Relaxed structures: CuGaO2

In CuGaO2 at 8 GPa, every Ga atom was replaced by Al, Sc or In. Each began in the structure of CuGaO2, and the atoms and the lattice relaxed at 8 GPa within its symmetry.

CuAlO2 (I4mm), at 8 GPa, relaxed in r2SCAN+D3(BJ) (our DFT code):
{"group": "I4mm", "cell": {"a": 3.675, "c": 6.577}, "sites": [["Al", "2a", 0, 0, 0.4485], ["Cu", "2a", 0, 0, 0.0906], ["O", "4b", 0, 0.5, 0.4804]]}

CuAlO2 (I4mm), at 8 GPa, relaxed in PBE+D3(BJ) (VASP):
{"group": "I4mm", "cell": {"a": 3.706, "c": 6.567}, "sites": [["Al", "2a", 0, 0, 0.4497], ["Cu", "2a", 0, 0, 0.0899], ["O", "4b", 0, 0.5, 0.4802]]}

CuScO2 (Fm-3m), at 8 GPa, relaxed in r2SCAN+D3(BJ) (our DFT code):
{"group": "Fm-3m", "cell": {"a": 5.26}, "sites": [["Cu", "4a", 0, 0, 0], ["O", "8c", 0.25, 0.25, 0.25], ["Sc", "4b", 0, 0, 0.5]]}

CuScO2 (Fm-3m), at 8 GPa, relaxed in PBE+D3(BJ) (VASP):
{"group": "Fm-3m", "cell": {"a": 5.287}, "sites": [["Cu", "4a", 0, 0, 0], ["O", "8c", 0.25, 0.25, 0.25], ["Sc", "4b", 0, 0, 0.5]]}

CuInO2 (I4mm), at 8 GPa, relaxed in r2SCAN+D3(BJ) (our DFT code):
{"group": "I4mm", "cell": {"a": 4.019, "c": 6.145}, "sites": [["Cu", "2a", 0, 0, 0.0145], ["In", "2a", 0, 0, 0.4167], ["O", "4b", 0, 0.5, 0.0344]]}

CuInO2 (I4mm), at 8 GPa, relaxed in PBE+D3(BJ) (VASP):
{"group": "I4mm", "cell": {"a": 4.045, "c": 6.119}, "sites": [["Cu", "2a", 0, 0, 0.0072], ["In", "2a", 0, 0, 0.4141], ["O", "4b", 0, 0.5, 0.0393]]}
